Crystal record: NbGe3 (I4/mmm)

This crystal was built from NbGa3 (I4/mmm) by replacing Ga by Ge.

How was it computed?
We optimised the atoms and lattice with plane-wave PBEsol in our DFT code, keeping the symmetry. For comparison we relaxed it with the machine-learned potential PET-OMat-S.

Computing times, on virtual CPUs of a shared Intel Xeon (Granite Rapids) server
Method | k-points | One run
PBEsol (our DFT code) | 10×10×10 | 32 s on 1 CPU
PET-OMat-S | n/a | under 1 s on 1 CPU
One run is the wall time to compute the 4-atom cell from scratch, at fixed geometry with those k-points, plus any analysis of its bands, orbitals and charges, which differs between methods.

A machine-learned potential finds that this structure, once disturbed, distorts and gains at least 154 meV per atom. The plasma energy is the unscreened one, from the bands' slopes on the Fermi surface, which was sampled on a fine grid of its own, and not on the k-mesh. It is not the plasmon's energy, which is shifted by transitions between bands. Among metals that have been measured, Drude fits to optical data mostly come within 10% of such values for simple and noble metals. They are up to about 40% lower for transition metals and their compounds, and lower still for strongly correlated ones. The mean over directions is a root mean square. The product ρλ of resistivity and mean free path follows from the Fermi surface alone, which was sampled on a fine grid of its own, and not on the k-mesh. It assumes one mean free path λ for all electrons, and gives neither ρ nor λ by itself. The smaller it is, the less resistivity a thin film's or wire's surfaces add. As a guide to real films it is rough: among metals that have been measured, fits to resistivity against thickness match it for some, and are larger for most, at times tenfold. The mean over directions is a harmonic one.

Where are the atoms?
data_NbGe3
_symmetry_space_group_name_H-M 'I4/mmm'
_symmetry_Int_Tables_number 139
_cell_length_a 3.853
_cell_length_b 3.853
_cell_length_c 9.049
_cell_angle_alpha 90
_cell_angle_beta 90
_cell_angle_gamma 90
loop_
_atom_site_label
_atom_site_fract_x
_atom_site_fract_y
_atom_site_fract_z
Ge1 0 0 0.5
Ge2 0 0.5 0.25
Nb1 0 0 0

What does the calculation predict?
Property | PBEsol | PET-OMat-S
Formation energy (eV/atom) | 0.057 | 0.119
Volume per atom (Å³) | 16.79 | 17.54
Drude plasma energy (mean over directions), in eV | 6.34 | n/a
Resistivity times mean free path, ρλ (mean over directions), in 10⁻¹⁶ Ω m² | 7.3 | n/a

It has no band gap in PBEsol, and the states at the Fermi level are mainly Nb d and Ge p.

What is known of its stability?
At 0 K, PBEsol finds it unstable against strain, though local-orbital PBEsol in the program SIESTA finds no imaginary vibration at the zone centre. In PBEsol it is unstable against its elements.